Crystal record: Cu4VO4 (P-1)

The starting structure is that of Li4CrO4 (P-1), with Cr replaced by V, and Li replaced by Cu.

VASP relaxed the atoms and the lattice in PBE+U, with PBE PAW potentials (O, V_pv, Cu), a 520 eV cutoff, Gaussian smearing of 0.05 eV, U = 3.25 eV on V d and 5×5×3 k-points along the computed cell's own vectors. r2SCAN was run once at that geometry, with no U, from the same starting spins. The spins are collinear and spin–orbit coupling is left out, so no moment has an orbital part. An atom's moment is the part within a sphere round it, so the atoms' moments needn't add up to the cell's. In a test, such moments on V to Ni lay typically 0.2 to 0.4 μB from measured ordered moments. In a test, a search of spin orders like the one below ended with antiparallel spins for three in four known antiferromagnets, and with parallel ones for seven in eight ferromagnets.

Computing times, on virtual CPUs of a shared Intel Xeon server
Method | k-points | Work | Runs | Total CPU time
PBE+U (VASP) | 5×5×3 | 1 cell of 18 atoms, relaxed | 7 | 6.2 h
r2SCAN (VASP) | 5×5×3 | 1 cell of 18 atoms, fixed geometry | 1 | 85 min
A total includes any relaxation, mostly from another method's geometry, and further runs for band edges, spin states, other properties or references, whose cells and meshes can differ.

The atoms moved far, or the cell changed much in shape, as it relaxed. So its bonds may not be those of the starting structure. The PBE+U formation energy is against the pure elements, each relaxed by the same method but with no U on V. It includes the fitted corrections of Wang et al. (2021) that the Materials Project uses: −0.687 eV for each O and −1.700 eV for each V. In a test on known compounds, such values lay typically 0.05 eV per atom from measured enthalpies, and over 0.18 in one case of ten. It doesn't show whether the crystal is stable against other compounds.

Net spin moment of the 18-atom cell: PBE+U gives 2.00 μB, r2SCAN gives 1.99 μB
Formation energy: PBE+U gives −1.167 eV/atom
Volume: PBE+U gives 12.78 Å³ per atom

In PBE+U the state given has parallel spins, and a gap at the computed k-points. Its spins started with sizes of 3 μB on V and 1 μB on Cu. The crystal was first relaxed from a start with parallel spins, and one other pattern of signs was then tried at that geometry. The first state is the one given. The other had antiparallel spins that cancel, and lay 3 meV per atom of V above it. So small a difference leaves the true order open. The relaxation kept the symmetry of the atoms and their starting spins. Any distortions of under 0.02 Å were then averaged out.

The crystal is triclinic, P-1 (No. 2), with a = 5.648 Å, b = 5.835 Å, c = 8.311 Å, α = 71.3°, β = 78.6°, γ = 62.7°. These and the sites are of the conventional cell, and the computed one has 18 atoms.

Element | Site | Position | Spin moment in PBE+U (μB) | Spin moment in r2SCAN (μB)
O | 2i | 0.2622, 0.5238, 0.0169 | −0.05 | −0.05
O | 2i | 0.4027, 0.0226, 0.8207 | −0.02 | −0.01
O | 2i | 0.3584, 0.4230, 0.3612 | −0.01 | −0.01
O | 2i | 0.9069, 0.1496, 0.3031 | −0.02 | −0.02
V | 2i | 0.6039, 0.2988, 0.1734 | 1.08 | 1.05
Cu | 2i | 0.0756, 0.2385, 0.9124 | −0.02 | −0.02
Cu | 2i | 0.1355, 0.7895, 0.3374 | −0.01 | −0.01
Cu | 2i | 0.3784, 0.2342, 0.5953 | 0.00 | 0.00
Cu | 2i | 0.0805, 0.3224, 0.3485 | −0.01 | −0.01